Relaxed structures: MgCaO2

Films of MgCaO2 with (10-10) faces were cut to different thicknesses. Each has the bulk's composition, and bare surfaces. Indices refer to the conventional cell of the ordered crystal (R-3m). The in-plane lattice was held at the bulk's, and all atoms relaxed.

The (10-10) surface of MgCaO2 (R-3m), 3.7 Å film, relaxed in PBEsol (Quantum ESPRESSO):
16
Lattice="15.6141 0 0 0 3.1844 0 0 0 15.7576" pbc="T T F"
Ca 12.418 1.592 6.65
O 5.645 0 6.727
O 13.884 0 6.898
Mg 4.46 1.592 6.932
Ca 7.707 1.592 6.93
O 10.015 1.592 6.948
O 2.479 1.592 7.326
Mg 0.399 1.592 7.625
Mg 10.011 0 8.132
O 7.93 0 8.431
O 0.395 0 8.81
Ca 2.703 0 8.828
Mg 5.949 0 8.825
O 12.14 1.592 8.86
O 4.764 1.592 9.031
Ca 13.606 0 9.108

The (10-10) surface of MgCaO2 (R-3m), 4.6 Å film, relaxed in PBEsol (Quantum ESPRESSO):
20
Lattice="15.6141 0 0 0 3.1844 0 0 0 16.6768" pbc="T T F"
Ca 1.771 0 6.293
O 0.275 1.592 6.269
Ca 13.709 1.592 6.412
O 3.496 1.592 6.73
Mg 5.36 1.592 6.886
O 11.633 1.592 7.161
O 6.471 0 7.321
O 14.089 0 8.003
Mg 12.032 0 8.199
Mg 0 1.592 8.338
Ca 7.807 1.592 8.338
Mg 3.582 0 8.477
O 1.526 0 8.673
O 9.143 0 9.356
O 3.981 1.592 9.516
Mg 10.254 1.592 9.791
O 12.118 1.592 9.946
Ca 1.905 1.592 10.265
Ca 13.843 0 10.384
O 15.339 1.592 10.408

The (10-10) surface of MgCaO2 (R-3m), 5.5 Å film, relaxed in PBEsol (Quantum ESPRESSO):
24
Lattice="15.6141 0 0 0 3.1844 0 0 0 17.5959" pbc="T T F"
O 7.088 0 6.213
Mg 6.048 1.592 6.706
Ca 8.779 1.592 6.679
O 11.263 1.592 6.692
Ca 2.468 0 6.8
O 1.128 1.592 7.2
O 4.172 1.592 7.322
Ca 13.406 1.592 7.718
Mg 11.027 0 7.816
O 9.143 0 8.308
Mg 4.849 0 8.675
O 14.452 0 8.764
O 6.366 1.592 8.832
Mg 0.355 1.592 8.921
O 11.676 1.592 9.288
Mg 9.792 1.592 9.78
Ca 7.413 0 9.878
O 1.033 0 10.273
O 4.077 0 10.396
Ca 2.737 1.592 10.796
O 9.556 0 10.904
Ca 12.04 0 10.917
Mg 14.771 0 10.89
O 13.73 1.592 11.383
